Relaxed structures: In3P2Sb

In In3P2Sb, one Sb atom in 4 was replaced by Si, Ge or Sn. All runs used one cell of 24 atoms, in which the atoms and the lattice relaxed.

Si substituting for Sb in In3P2Sb (P3m1), 1 in 4, spin-polarized, relaxed in r2SCAN (VASP):
{"group": "P3m1", "cell": {"a": 8.539, "c": 10.645}, "sites": [["In", "1a", 0, 0, 0.3335], ["In", "1b", "1/3", "2/3", 0.9785], ["In", "1c", "2/3", "1/3", 0.6706], ["In", "3d", 0.0013, 0.5007, 0.3532], ["In", "3d", 0.1657, 0.3314, 0.6642], ["In", "3d", 0.3087, 0.1543, 0.9817], ["P", "1b", "1/3", "2/3", 0.7393], ["P", "1c", "2/3", "1/3", 0.429], ["P", "3d", 0.1647, 0.3295, 0.4239], ["P", "3d", 0.3319, 0.1659, 0.7432], ["Sb", "3d", 0.503, 0.006, 0.0874], ["Si", "1a", 0, 0, 0.0886]]}

Ge substituting for Sb in In3P2Sb (P3m1), 1 in 4, spin-polarized, relaxed in r2SCAN (VASP):
{"group": "P3m1", "cell": {"a": 8.545, "c": 10.657}, "sites": [["Ge", "1a", 0, 0, 0.0903], ["In", "1a", 0, 0, 0.3376], ["In", "1b", "1/3", "2/3", 0.9791], ["In", "1c", "2/3", "1/3", 0.6692], ["In", "3d", 0.0011, 0.5006, 0.3528], ["In", "3d", 0.1661, 0.3322, 0.6645], ["In", "3d", 0.3121, 0.1561, 0.9805], ["P", "1b", "1/3", "2/3", 0.7402], ["P", "1c", "2/3", "1/3", 0.4281], ["P", "3d", 0.1653, 0.3306, 0.4245], ["P", "3d", 0.3322, 0.1661, 0.7422], ["Sb", "3d", 0.5026, 0.0052, 0.0873]]}

Ge substituting for Sb in In3P2Sb (P3m1), 1 in 4, spin-polarized, relaxed in PBEsol (VASP):
{"group": "P3m1", "cell": {"a": 8.499, "c": 10.639}, "sites": [["Ge", "1a", 0, 0, 0.0917], ["In", "1a", 0, 0, 0.339], ["In", "1b", "1/3", "2/3", 0.9793], ["In", "1c", "2/3", "1/3", 0.6689], ["In", "3d", 0.001, 0.5005, 0.3534], ["In", "3d", 0.1664, 0.3327, 0.6644], ["In", "3d", 0.3115, 0.1558, 0.9788], ["P", "1b", "1/3", "2/3", 0.7407], ["P", "1c", "2/3", "1/3", 0.4283], ["P", "3d", 0.1653, 0.3306, 0.4247], ["P", "3d", 0.3321, 0.1661, 0.7415], ["Sb", "3d", 0.5032, 0.0063, 0.088]]}

Sn substituting for Sb in In3P2Sb (P3m1), 1 in 4, spin-polarized, relaxed in r2SCAN (VASP):
{"group": "P3m1", "cell": {"a": 8.589, "c": 10.767}, "sites": [["In", "1a", 0, 0, 0.3525], ["In", "1b", "1/3", "2/3", 0.9813], ["In", "1c", "2/3", "1/3", 0.6632], ["In", "3d", 0.001, 0.5005, 0.3528], ["In", "3d", 0.1676, 0.3352, 0.6662], ["In", "3d", 0.3271, 0.1635, 0.9738], ["P", "1b", "1/3", "2/3", 0.7443], ["P", "1c", "2/3", "1/3", 0.4248], ["P", "3d", 0.167, 0.334, 0.428], ["P", "3d", 0.3344, 0.1672, 0.7381], ["Sb", "3d", 0.5018, 0.0036, 0.0878], ["Sn", "1a", 0, 0, 0.0939]]}
